Relaxed structures: PbSiC2

In PbSiC2, one Si atom in 12 (site 3 of 3) was replaced by Al or Ge. All runs used one cell of 48 atoms, in which the atoms and the lattice relaxed.

PbSiC2 (P3m1), relaxed in LDA (CP2K):
{"group": "P3m1", "cell": {"a": 3.35, "c": 16.518}, "sites": [["C", "1a", 0, 0, 0.3424], ["C", "1a", 0, 0, 0.8267], ["C", "1b", "1/3", "2/3", 0.0115], ["C", "1b", "1/3", "2/3", 0.4911], ["C", "1c", "2/3", "1/3", 0.1965], ["C", "1c", "2/3", "1/3", 0.6375], ["Pb", "1a", 0, 0, 0.9592], ["Pb", "1b", "1/3", "2/3", 0.1437], ["Pb", "1c", "2/3", "1/3", 0.7742], ["Si", "1a", 0, 0, 0.4556], ["Si", "1b", "1/3", "2/3", 0.6044], ["Si", "1c", "2/3", "1/3", 0.3072]]}

Al substituting for Si (site 3 of 3) in PbSiC2 (P3m1), 1 in 12, relaxed in PBEsol (Quantum ESPRESSO):
{"group": "P3m1", "cell": {"a": 6.774, "c": 16.932}, "sites": [["Al", "1a", 0, 0, 0.6027], ["C", "1a", 0, 0, 0.0142], ["C", "1a", 0, 0, 0.4848], ["C", "1b", "1/3", "2/3", 0.3443], ["C", "1b", "1/3", "2/3", 0.8289], ["C", "1c", "2/3", "1/3", 0.2006], ["C", "1c", "2/3", "1/3", 0.6336], ["C", "3d", 0.0011, 0.5005, 0.4907], ["C", "3d", 0.1668, 0.3335, 0.201], ["C", "3d", 0.1729, 0.3458, 0.6348], ["C", "3d", 0.3326, 0.1663, 0.8264], ["C", "3d", 0.3357, 0.1678, 0.3436], ["C", "3d", 0.5004, 0.0008, 0.0144], ["Pb", "1a", 0, 0, 0.1457], ["Pb", "1b", "1/3", "2/3", 0.9581], ["Pb", "1c", "2/3", "1/3", 0.7683], ["Pb", "3d", 0.168, 0.3359, 0.7682], ["Pb", "3d", 0.3333, 0.1666, 0.9568], ["Pb", "3d", 0.5001, 0.0002, 0.1456], ["Si", "1b", "1/3", "2/3", 0.4565], ["Si", "1c", "2/3", "1/3", 0.3099], ["Si", "3d", 0.0069, 0.5035, 0.603], ["Si", "3d", 0.1666, 0.3332, 0.3105], ["Si", "3d", 0.3293, 0.1646, 0.4559]]}

Al substituting for Si (site 3 of 3) in PbSiC2 (P3m1), 1 in 12, relaxed in LDA (CP2K):
{"group": "P3m1", "cell": {"a": 6.695, "c": 16.577}, "sites": [["Al", "1a", 0, 0, 0.6045], ["C", "1a", 0, 0, 0.0122], ["C", "1a", 0, 0, 0.4853], ["C", "1b", "1/3", "2/3", 0.3426], ["C", "1b", "1/3", "2/3", 0.8297], ["C", "1c", "2/3", "1/3", 0.1966], ["C", "1c", "2/3", "1/3", 0.637], ["C", "3d", 0.0011, 0.5005, 0.4913], ["C", "3d", 0.1668, 0.3335, 0.197], ["C", "3d", 0.173, 0.3461, 0.6382], ["C", "3d", 0.3327, 0.1664, 0.827], ["C", "3d", 0.3356, 0.1678, 0.342], ["C", "3d", 0.5004, 0.0007, 0.0125], ["Pb", "1a", 0, 0, 0.1444], ["Pb", "1b", "1/3", "2/3", 0.9593], ["Pb", "1c", "2/3", "1/3", 0.7715], ["Pb", "3d", 0.1679, 0.3358, 0.7714], ["Pb", "3d", 0.3333, 0.1666, 0.958], ["Pb", "3d", 0.5001, 0.0003, 0.1444], ["Si", "1b", "1/3", "2/3", 0.4565], ["Si", "1c", "2/3", "1/3", 0.3078], ["Si", "3d", 0.0066, 0.5033, 0.605], ["Si", "3d", 0.1666, 0.3331, 0.3083], ["Si", "3d", 0.3293, 0.1646, 0.4559]]}

Ge substituting for Si (site 3 of 3) in PbSiC2 (P3m1), 1 in 12, relaxed in PBEsol (Quantum ESPRESSO):
{"group": "P3m1", "cell": {"a": 6.791, "c": 16.911}, "sites": [["C", "1a", 0, 0, 0.0135], ["C", "1a", 0, 0, 0.4865], ["C", "1b", "1/3", "2/3", 0.3439], ["C", "1b", "1/3", "2/3", 0.8283], ["C", "1c", "2/3", "1/3", 0.2002], ["C", "1c", "2/3", "1/3", 0.6338], ["C", "3d", 0.1666, 0.3332, 0.2004], ["C", "3d", 0.1725, 0.345, 0.6355], ["C", "3d", 0.3337, 0.1669, 0.8264], ["C", "3d", 0.3342, 0.1671, 0.3433], ["C", "3d", 0.5, 0.0001, 0.4903], ["C", "3d", 0.5003, 0.0006, 0.0139], ["Ge", "1a", 0, 0, 0.603], ["Pb", "1a", 0, 0, 0.145], ["Pb", "1b", "1/3", "2/3", 0.9592], ["Pb", "1c", "2/3", "1/3", 0.7702], ["Pb", "3d", 0.1675, 0.335, 0.7715], ["Pb", "3d", 0.3336, 0.1668, 0.9581], ["Pb", "3d", 0.5, 0.0001, 0.1452], ["Si", "1b", "1/3", "2/3", 0.4556], ["Si", "1c", "2/3", "1/3", 0.3089], ["Si", "3d", 0.0021, 0.5011, 0.6022], ["Si", "3d", 0.1666, 0.3332, 0.3092], ["Si", "3d", 0.3341, 0.167, 0.4547]]}

Ge substituting for Si (site 3 of 3) in PbSiC2 (P3m1), 1 in 12, relaxed in LDA (CP2K):
{"group": "P3m1", "cell": {"a": 6.71, "c": 16.541}, "sites": [["C", "1a", 0, 0, 0.0114], ["C", "1a", 0, 0, 0.4876], ["C", "1b", "1/3", "2/3", 0.3422], ["C", "1b", "1/3", "2/3", 0.8284], ["C", "1c", "2/3", "1/3", 0.1961], ["C", "1c", "2/3", "1/3", 0.6375], ["C", "3d", 0.0002, 0.5001, 0.4911], ["C", "3d", 0.1667, 0.3334, 0.1963], ["C", "3d", 0.172, 0.3439, 0.639], ["C", "3d", 0.3335, 0.1668, 0.8267], ["C", "3d", 0.3342, 0.1671, 0.3418], ["C", "3d", 0.5002, 0.0004, 0.0116], ["Ge", "1a", 0, 0, 0.6051], ["Pb", "1a", 0, 0, 0.1436], ["Pb", "1b", "1/3", "2/3", 0.9601], ["Pb", "1c", "2/3", "1/3", 0.774], ["Pb", "3d", 0.1675, 0.335, 0.7751], ["Pb", "3d", 0.3334, 0.1667, 0.9592], ["Pb", "3d", 0.5001, 0.0002, 0.1436], ["Si", "1b", "1/3", "2/3", 0.4555], ["Si", "1c", "2/3", "1/3", 0.3065], ["Si", "3d", 0.0016, 0.5008, 0.6047], ["Si", "3d", 0.1667, 0.3335, 0.3068], ["Si", "3d", 0.3336, 0.1668, 0.4548]]}
